Relaxed structures: AgCu2Al3

Biaxial strain was applied to AgCu2Al3 in the (001) plane. Positive strain is tensile. Indices refer to the conventional cell of the ordered crystal (Fmm2). The atoms and the rest of the lattice relaxed, so that the only stress is the imposed one.

AgCu2Al3 (Fmm2), -0.8% biaxial strain in the (001) plane, relaxed in r2SCAN (VASP):
{"group": "Fmm2", "cell": {"a": 4.689, "b": 8.827, "c": 8.483}, "sites": [["Ag", "4a", 0, 0, 0.3642], ["Al", "4a", 0, 0, 0.6768], ["Al", "8c", 0, 0.157, 0.9912], ["Cu", "8b", 0.25, 0.25, 0.2383]]}

AgCu2Al3 (Fmm2), -0.8% biaxial strain in the (001) plane, relaxed in PBEsol (VASP):
{"group": "Fmm2", "cell": {"a": 4.667, "b": 8.773, "c": 8.522}, "sites": [["Ag", "4a", 0, 0, 0.3626], ["Al", "4a", 0, 0, 0.6731], ["Al", "8c", 0, 0.1571, 0.9924], ["Cu", "8b", 0.25, 0.25, 0.2398]]}

AgCu2Al3 (Fmm2), +0.8% biaxial strain in the (001) plane, relaxed in r2SCAN (VASP):
{"group": "Fmm2", "cell": {"a": 4.764, "b": 8.969, "c": 8.337}, "sites": [["Ag", "4a", 0, 0, 0.3598], ["Al", "4a", 0, 0, 0.68], ["Al", "8c", 0, 0.1565, 0.9915], ["Cu", "8b", 0.25, 0.25, 0.2385]]}

AgCu2Al3 (Fmm2), +0.8% biaxial strain in the (001) plane, relaxed in PBEsol (VASP):
{"group": "Fmm2", "cell": {"a": 4.742, "b": 8.914, "c": 8.394}, "sites": [["Ag", "4a", 0, 0, 0.3585], ["Al", "4a", 0, 0, 0.6754], ["Al", "8c", 0, 0.1565, 0.9928], ["Cu", "8b", 0.25, 0.25, 0.2402]]}

AgCu2Al3 (Fmm2), +1.6% biaxial strain in the (001) plane, relaxed in r2SCAN (VASP):
{"group": "Fmm2", "cell": {"a": 4.802, "b": 9.04, "c": 8.271}, "sites": [["Ag", "4a", 0, 0, 0.3569], ["Al", "4a", 0, 0, 0.6808], ["Al", "8c", 0, 0.1562, 0.9921], ["Cu", "8b", 0.25, 0.25, 0.2391]]}

AgCu2Al3 (Fmm2), +1.6% biaxial strain in the (001) plane, relaxed in PBEsol (VASP):
{"group": "Fmm2", "cell": {"a": 4.78, "b": 8.985, "c": 8.318}, "sites": [["Ag", "4a", 0, 0, 0.3556], ["Al", "4a", 0, 0, 0.6762], ["Al", "8c", 0, 0.1563, 0.9933], ["Cu", "8b", 0.25, 0.25, 0.2408]]}

AgCu2Al3 (Fmm2), +1.6% biaxial strain in the (001) plane, other dimensions held, relaxed in r2SCAN (VASP):
{"group": "Fmm2", "cell": {"a": 4.802, "b": 9.04, "c": 8.411}, "sites": [["Ag", "4a", 0, 0, 0.3607], ["Al", "4a", 0, 0, 0.6817], ["Al", "8c", 0, 0.1572, 0.9909], ["Cu", "8b", 0.25, 0.25, 0.2379]]}

AgCu2Al3 (Fmm2), +1.6% biaxial strain in the (001) plane, other dimensions held, relaxed in PBEsol (VASP):
{"group": "Fmm2", "cell": {"a": 4.78, "b": 8.985, "c": 8.462}, "sites": [["Ag", "4a", 0, 0, 0.3585], ["Al", "4a", 0, 0, 0.6763], ["Al", "8c", 0, 0.157, 0.9925], ["Cu", "8b", 0.25, 0.25, 0.2401]]}
